Crystal record: ZnAl2P2I2 (R3m)

ZnAl2P2I2 was built from ZnIn2P2Br2 (R3m; itself made from ZnIn2S4 by substitution) by replacing Br by I, then replacing In by Al.

Method
rVV10: plane-wave DFT (our DFT code), gave the structure

Computing times, on virtual CPUs of a shared Intel Xeon (Granite Rapids) server
Method | k-points | One run
rVV10 (our DFT code) | 10×10×10 | 2.7 min on 8 CPUs
r2SCAN (our DFT code) | 10×10×10 | 7.2 min on 8 CPUs
One run is the wall time to compute the 14-atom cell from scratch, at fixed geometry with those k-points, plus any analysis of its bands, orbitals and charges, which differs between methods.

A machine-learned potential finds that this structure, once disturbed, distorts and gains at least 136 meV per atom. The density of states is a broadened average over interpolated bands, and can be 20% or more from the value at the Fermi level itself. The formation energy's elemental references include the I2 molecule and orthorhombic P. The geometry comes from the rVV10 functional, which tends to make lattice constants too large, by up to about 3%.

Properties
Formation energy (eV/atom): rVV10 gives −0.362
Volume per atom (Å³): rVV10 gives 27.51
Density of states within 0.4 eV of E_F (states/eV per atom): rVV10 gives 0.34

It has no band gap in rVV10, and the states at the Fermi level are mainly P p. Local-orbital LDA in the program SIESTA disagrees on the volume per atom, giving 25.46 Å³.

Structure
The crystal is trigonal (R3m). Its primitive cell in POSCAR format:
ZnAl2P2I2
1.0
-3.9695 0 0
1.9848 -3.4377 0
1.9848 1.1459 28.223
P Zn I Al
4 2 4 4
Direct
0.9074 0.4537 0.3611
0.423 0.7115 0.1345
0.0776 0.5388 0.6163
0.0234 0.0117 0.0351
0.0236 0.5118 0.5353
0.3648 0.6824 0.0472
0.28 0.64 0.9199
0.8129 0.9065 0.7194
0.321 0.1605 0.4815
0.1588 0.0794 0.2381
0.2286 0.1143 0.3428
0.901 0.9505 0.8516
0.7745 0.3873 0.1618
0.4312 0.2156 0.6468